Relaxed structures: Rb2Bi3

One point defect at a time was put into Rb2Bi3: Bi vacancy (6-fold site); Rb vacancy (8-fold site); Rb vacancy (10-fold site). The perfect cell has 30 atoms. Its lattice was held, and the atoms relaxed.

A neutral Bi vacancy (6-fold site) in Rb2Bi3 (Fmmm), 30-atom cell, relaxed in PBE:
29
Lattice="0 -5.9346 -8.261 0 -5.9346 8.261 -13.6489 -5.9346 0" pbc="T T T"
Bi -2.386 -5.935 -6.791
Bi -13.403 -11.869 -5.24
Bi -4.582 -5.935 -4.572
Rb -11.338 -8.972 -4.21
Rb -2.108 -8.778 -3.972
Rb -6.967 -8.663 -3.932
Bi -8.867 -11.869 -3.418
Bi -6.222 -11.869 -1.826
Bi -12.317 -11.869 -1.651
Bi -1.722 -5.935 -1.288
Rb -13.578 -15.268 -0.057
Rb -13.578 -8.47 -0.057
Rb -9.301 -14.368 -0.026
Rb -9.301 -9.371 -0.026
Rb -4.466 -8.692 0.51
Rb -4.466 -3.177 0.51
Bi -10.81 -5.935 1.349
Bi -12.167 -11.869 1.48
Bi -6.731 -11.869 1.482
Bi -1.745 -5.935 1.759
Bi -7.427 -5.935 2.14
Bi -9.378 -11.869 3.084
Bi -4.629 -5.935 3.723
Rb -11.338 -8.831 4.051
Rb -6.967 -9.141 4.329
Rb -2.108 -9.025 4.289
Bi -13.532 -11.869 5.049
Bi -10.835 -11.869 6.526
Bi -2.541 -5.935 6.551

A neutral Rb vacancy (8-fold site) in Rb2Bi3 (Fmmm), 30-atom cell, relaxed in PBE:
{"group": "F222", "cell": {"a": 11.869, "b": 16.522, "c": 27.298}, "sites": [["Bi", "8i", 0.25, 0.0699, 0.75], ["Bi", "16k", 0.2469, 0.1593, 0.9856], ["Bi", "16k", 0.2482, 0.071, 0.4179], ["Bi", "16k", 0.2484, 0.1592, 0.653], ["Bi", "16k", 0.2485, 0.159, 0.3202], ["Rb", "4b", 0, 0, 0.5], ["Rb", "8g", 0, 0, 0.1586], ["Rb", "8g", 0, 0, 0.333], ["Rb", "8j", 0.0271, 0.25, 0.75], ["Rb", "16k", 0.0282, 0.2462, 0.0822]]}

A neutral Rb vacancy (10-fold site) in Rb2Bi3 (Fmmm), 30-atom cell, relaxed in PBE:
{"group": "Fmm2", "cell": {"a": 16.522, "b": 27.298, "c": 11.869}, "sites": [["Bi", "8d", 0.1783, 0, 0.6726], ["Bi", "16e", 0.0901, 0.0693, 0.1617], ["Bi", "16e", 0.0904, 0.0973, 0.6725], ["Bi", "16e", 0.091, 0.2357, 0.6654], ["Bi", "16e", 0.1793, 0.1664, 0.1641], ["Rb", "4a", 0, 0, 0.888], ["Rb", "8b", 0.25, 0.25, 0.4145], ["Rb", "8c", 0, 0.1628, 0.3885], ["Rb", "8c", 0, 0.1679, 0.9438], ["Rb", "16e", 0.2418, 0.0811, 0.4182]]}
